WRh2 (Pnma)

The starting structure is a calculated one from the Alexandria database (agm003212214).

VASP relaxed the cell in r2SCAN, with PBE PAW potentials (Rh_pv, W_sv), a 450 eV cutoff, Gaussian smearing of 0.1 eV. A copy was also relaxed with the machine-learned potential PET-OMAD-S.

Computing times, on virtual CPUs of a shared Intel Xeon server
Method | k-points | One run
r2SCAN (VASP) | 7×7×4 | 2.3 min on 6 CPUs
PET-OMAD-S | n/a | under 1 s on 1 CPU
One run is the wall time to compute the 12-atom cell from scratch, at fixed geometry with those k-points, plus any analysis of its bands, orbitals and charges, which differs between methods.

The density of states is a broadened average over interpolated bands, and can be 20% or more from the value at the Fermi level itself.

data_WRh2
_symmetry_space_group_name_H-M 'Pnma'
_symmetry_Int_Tables_number 62
_cell_length_a 4.776
_cell_length_b 4.354
_cell_length_c 8.275
_cell_angle_alpha 90
_cell_angle_beta 90
_cell_angle_gamma 90
loop_
_atom_site_label
_atom_site_fract_x
_atom_site_fract_y
_atom_site_fract_z
Rh1 0.1573 0.25 0.1715
Rh2 0.1667 0.25 0.5082
W1 0.1709 0.25 0.8452

Property | Method and value
Formation energy (eV/atom) | r2SCAN gives −0.259, PET-OMAD-S gives −0.258
Volume per atom (Å³) | r2SCAN gives 14.34, PET-OMAD-S gives 14.09
Bulk modulus (GPa) | PET-OMAD-S gives 292
Density of states within 0.4 eV of E_F (states/eV per atom) | r2SCAN gives 0.54

It has no band gap in r2SCAN, and the states at the Fermi level are mainly Rh d and W d.

At 0 K, PET-OMAD-S finds no imaginary vibration in a supercell of 48 atoms.